Relaxed structures: Cs3BAs2

Films of Cs3BAs2 with (110) faces were cut to different thicknesses. Each has the bulk's composition, and bare surfaces. The in-plane lattice was held at the bulk's, and all atoms relaxed.

Cs3BAs2 (C2/c), relaxed in HSE06:
{"group": "C2/c", "cell": {"a": 10.137, "b": 9.997, "c": 10.119, "beta": 110.25}, "sites": [["As", "8f", 0.121, 0.2162, 0.6462], ["B", "4e", 0, 0.2135, 0.75], ["Cs", "4e", 0, 0.1524, 0.25], ["Cs", "8f", 0.2047, 0.4461, 0.9791]]}

The (110) surface of Cs3BAs2 (C2/c), 6.7 Å film, relaxed in HSE06:
12
Lattice="10.1219 0.0027 0 -1.752 6.9016 0 0 0 17.7098" pbc="T T F"
Cs 0.597 1.843 6.42
As 6.17 6.542 6.881
Cs 6.14 2.791 7.136
B 7.657 5.737 7.664
Cs 2.601 6.059 7.714
As -1.02 4.888 8.525
As 2.776 2.666 9.185
Cs 9.277 1.497 9.995
B 4.221 1.819 10.046
Cs 5.738 4.766 10.574
As 5.707 1.015 10.828
Cs 1.159 5.711 11.29

The (110) surface of Cs3BAs2 (C2/c), 6.7 Å film, relaxed in PBEsol:
12
Lattice="9.9475 0 0 -1.7236 6.7352 0 0 0 17.7098" pbc="T T F"
Cs 0.537 1.855 6.462
As 6.023 6.403 6.959
Cs 5.989 2.722 7.181
B 7.538 5.592 7.686
Cs 2.515 5.941 7.711
As -0.958 4.736 8.532
As 2.681 2.634 9.178
Cs 9.156 1.43 9.999
B 4.133 1.779 10.023
Cs 5.682 4.649 10.529
As 5.648 0.968 10.75
Cs 1.186 5.516 11.248

The (110) surface of Cs3BAs2 (C2/c), 6.7 Å film, relaxed in r2SCAN:
12
Lattice="10.1445 0.0052 0 -1.7542 6.8563 0 0 0 17.7098" pbc="T T F"
Cs 0.587 1.845 6.428
As 6.168 6.487 6.896
Cs 6.13 2.751 7.153
B 7.678 5.691 7.641
Cs 2.591 6.029 7.717
As -1.005 4.858 8.488
As 2.766 2.647 9.222
Cs 9.315 1.482 9.993
B 4.228 1.819 10.069
Cs 5.776 4.76 10.557
As 5.738 1.023 10.814
Cs 1.175 5.661 11.281

The (110) surface of Cs3BAs2 (C2/c), 13.5 Å film, relaxed in HSE06:
24
Lattice="10.1219 0.0027 0 -1.752 6.9016 0 0 0 24.4373" pbc="T T F"
Cs 0.669 1.73 6.311
Cs 6.133 2.813 6.935
As 6.108 6.567 6.856
B 7.668 5.714 7.421
Cs 2.642 6.045 7.867
As -0.93 4.821 8.057
As 2.868 2.59 9.216
Cs 9.331 1.486 9.91
B 4.301 1.829 10.156
Cs 5.937 4.889 10.41
As 5.707 1.083 11.138
Cs 0.772 5.663 11.216
Cs 2.738 2.217 13.221
As 7.924 6.8 13.299
Cs 7.694 2.994 14.027
B -0.791 6.051 14.281
Cs 4.301 6.397 14.527
As 0.641 5.29 15.221
As 4.44 3.059 16.38
Cs 0.867 1.835 16.571
B 5.964 2.169 17.016
Cs 7.499 5.069 17.503
As 7.523 1.316 17.581
Cs 2.841 6.15 18.126

The (110) surface of Cs3BAs2 (C2/c), 13.5 Å film, relaxed in PBEsol:
24
Lattice="9.9475 0 0 -1.7236 6.7352 0 0 0 24.4373" pbc="T T F"
Cs 0.64 1.734 6.431
As 5.972 6.445 6.989
Cs 5.978 2.756 7.118
B 7.54 5.591 7.537
Cs 2.581 5.931 7.954
As -0.883 4.702 8.182
As 2.759 2.566 9.291
Cs 9.195 1.449 9.969
B 4.214 1.808 10.203
Cs 5.857 4.788 10.478
As 5.646 1.056 11.148
Cs 0.798 5.524 11.246
Cs 2.649 2.165 13.192
As 7.748 6.632 13.289
Cs 7.538 2.901 13.959
B -0.767 5.881 14.234
Cs 4.199 6.239 14.469
As 0.689 5.122 15.146
As 4.33 2.986 16.256
Cs 0.866 1.758 16.484
B 5.854 2.097 16.9
Cs 7.416 4.932 17.319
As 7.423 1.243 17.448
Cs 2.807 5.955 18.007

The (110) surface of Cs3BAs2 (C2/c), 13.5 Å film, relaxed in r2SCAN:
24
Lattice="10.1445 0.0052 0 -1.7542 6.8563 0 0 0 24.4373" pbc="T T F"
Cs 0.663 1.749 6.334
As 6.116 6.526 6.888
Cs 6.12 2.78 7.026
B 7.685 5.684 7.44
Cs 2.643 6.022 7.876
As -0.927 4.811 8.083
As 2.848 2.592 9.264
Cs 9.375 1.482 9.927
B 4.301 1.839 10.176
Cs 5.964 4.884 10.445
As 5.731 1.096 11.123
Cs 0.808 5.618 11.215
Cs 2.712 2.212 13.222
As 7.933 6.739 13.314
Cs 7.7 2.951 13.992
B -0.781 5.99 14.262
Cs 4.289 6.353 14.511
As 0.672 5.237 15.173
As 4.447 3.019 16.354
Cs 0.877 1.808 16.561
B 5.979 2.151 16.997
Cs 7.544 5.055 17.411
As 7.548 1.309 17.55
Cs 2.857 6.081 18.103

The (110) surface of Cs3BAs2 (C2/c), 20.2 Å film, relaxed in HSE06:
36
Lattice="10.1219 0.0027 0 -1.752 6.9016 0 0 0 31.1648" pbc="T T F"
Cs 0.689 1.714 6.238
As 6.124 6.564 6.798
Cs 6.15 2.808 6.869
B 7.685 5.704 7.35
Cs 2.667 6.034 7.78
As -0.91 4.804 7.967
As 2.893 2.571 9.139
Cs 9.342 1.483 9.843
B 4.326 1.825 10.092
Cs 5.939 4.891 10.356
As 5.728 1.09 11.088
Cs 0.79 5.687 11.096
Cs 2.702 2.225 13.133
As 7.888 6.79 13.287
Cs 7.738 2.982 13.936
B -0.756 6.004 14.125
Cs 4.279 6.453 14.555
As 0.718 5.178 14.927
As 4.546 3.028 16.238
Cs 0.984 1.754 16.61
B 6.019 2.202 17.04
Cs 7.647 5.227 17.229
As 7.497 1.418 17.878
Cs 2.562 5.981 18.032
As 1.287 0.215 20.077
Cs 4.473 2.519 20.068
Cs -0.675 3.315 20.809
B 0.937 6.381 21.073
Cs 6.043 6.726 21.322
As 2.371 5.636 22.026
As 6.174 3.402 23.198
Cs 2.597 2.172 23.384
B 7.701 2.505 23.814
Cs -0.887 5.398 24.296
As 9.261 1.645 24.366
Cs 4.575 6.493 24.927

The (110) surface of Cs3BAs2 (C2/c), 20.2 Å film, relaxed in PBEsol:
36
Lattice="9.9475 0 0 -1.7236 6.7352 0 0 0 31.1648" pbc="T T F"
Cs 0.639 1.725 6.434
As 5.97 6.445 7.002
Cs 5.981 2.755 7.124
B 7.539 5.586 7.54
Cs 2.587 5.923 7.946
As -0.884 4.691 8.173
As 2.773 2.548 9.291
Cs 9.197 1.446 9.978
B 4.228 1.803 10.217
Cs 5.847 4.792 10.495
As 5.654 1.063 11.182
Cs 0.807 5.544 11.209
Cs 2.621 2.171 13.187
As 7.714 6.647 13.34
Cs 7.575 2.918 13.966
B -0.745 5.866 14.168
Cs 4.205 6.301 14.578
As 0.738 5.047 14.966
As 4.433 2.96 16.199
Cs 0.965 1.705 16.586
B 5.915 2.141 16.997
Cs 7.544 5.089 17.199
As 7.404 1.359 17.825
Cs 2.55 5.836 17.978
As 1.241 0.208 19.983
Cs 4.364 2.463 19.955
Cs -0.676 3.215 20.67
B 0.943 6.204 20.948
Cs 5.921 6.56 21.187
As 2.398 5.459 21.874
As 6.055 3.315 22.992
Cs 2.583 2.083 23.219
B 7.58 2.421 23.624
Cs -0.81 5.252 24.041
As 9.149 1.561 24.163
Cs 4.532 6.281 24.731

The (110) surface of Cs3BAs2 (C2/c), 20.2 Å film, relaxed in r2SCAN:
36
Lattice="10.1445 0.0052 0 -1.7542 6.8563 0 0 0 31.1648" pbc="T T F"
Cs 0.683 1.73 6.276
As 6.128 6.522 6.841
Cs 6.131 2.773 6.968
B 7.698 5.673 7.38
Cs 2.665 6.008 7.809
As -0.913 4.792 8.007
As 2.873 2.571 9.203
Cs 9.385 1.478 9.872
B 4.325 1.83 10.129
Cs 5.967 4.882 10.401
As 5.748 1.096 11.093
Cs 0.821 5.635 11.115
Cs 2.687 2.21 13.155
As 7.903 6.747 13.306
Cs 7.742 2.957 13.938
B -0.756 5.966 14.134
Cs 4.291 6.405 14.552
As 0.725 5.154 14.933
As 4.552 3 16.232
Cs 0.986 1.749 16.613
B 6.034 2.188 17.031
Cs 7.68 5.202 17.227
As 7.519 1.412 17.859
Cs 2.59 5.944 18.01
Cs 4.457 2.519 20.049
As 1.283 0.202 20.071
Cs -0.69 3.272 20.764
B 0.952 6.324 21.036
Cs 6.036 6.682 21.293
As 2.404 5.583 21.962
As 6.19 3.362 23.158
Cs 2.613 2.146 23.356
B 7.724 2.487 23.784
Cs -0.854 5.381 24.196
As 9.294 1.638 24.324
Cs 4.595 6.424 24.889
